Orthorhombic ZrV2Ti3Ge2Si from first principles

This crystal was built from Zr3Ti3Ge2Si (P-62m) by replacing 66.7% of the Zr by Nb in an ordered pattern, then replacing Nb by V.

Structure relaxed by r2SCAN in the program VASP. Relaxed separately: PBEsol (GPAW) and the machine-learned potential MACE-MPA-0.

Computing times, on virtual CPUs of a shared Intel Xeon server
Method | k-points | One run
r2SCAN (VASP) | 6×6×10 | not given
PBEsol (GPAW) | 6×6×10 | 3.9 min on 4 CPUs
MACE-MPA-0 | n/a | under 1 s on 1 CPU
One run is the wall time to compute the 9-atom cell from scratch, at fixed geometry with those k-points, plus any analysis of its bands, orbitals and charges, which differs between methods.

Optical values are for the mean permittivity over polarisations, from direct transitions, broadened by 0.1 eV or more, and lack excitons, local fields and phonons. They have a k-mesh of their own (8×8×14), which can leave them a few per cent off. Free electrons have Gaussian fillings of 0.2 eV here, and an assumed damping of 0.1 eV. In tests on known metals, the reflectance of orange or red light was typically 5 points off, but up to 30 in coloured ones such as copper and gold. In tests on known crystals, the index and extinction at 193 nm were typically 0.1 off, and at times 0.6. The density of states is a broadened average over interpolated bands, and can be 20% or more from the value at the Fermi level itself. A review of the runs doubts the density of states, as the average over energy may be far from the value at the Fermi level itself, and can even change the other way.

data_ZrV2Ti3Ge2Si
_symmetry_space_group_name_H-M 'Amm2'
_symmetry_Int_Tables_number 38
_cell_length_a 3.563
_cell_length_b 11.85
_cell_length_c 6.792
_cell_angle_alpha 90
_cell_angle_beta 90
_cell_angle_gamma 90
loop_
_atom_site_label
_atom_site_fract_x
_atom_site_fract_y
_atom_site_fract_z
Si1 0 0 0.0089
Ti1 0.5 0.3742 0.3776
Ti2 0.5 0 0.2546
Ge1 0.5 0.1733 0.4973
V1 0 0.2007 0.1971
Zr1 0 0 0.5926

At 0 K, MACE-MPA-0 finds no imaginary vibration in a supercell of 18 atoms.

Property | r2SCAN | PBEsol | MACE-MPA-0
Formation energy (eV/atom) | −0.557 | −0.562 | −0.522
Volume per atom (Å³) | 15.93 | 15.59 | 16.05
Reflectance at 589 nm (%) | 55.0 | 45.9 | n/a
Refractive index at 589 nm | 2.52 | 2.82 | n/a
Extinction coefficient at 193 nm | 2.15 | 2.07 | n/a
Bulk modulus (GPa) | n/a | n/a | 144
Density of states at E_F (states/eV per atom) | 0.42 | 0.52 | n/a

It has no band gap in r2SCAN, and the states at the Fermi level are mainly Ti d and V d.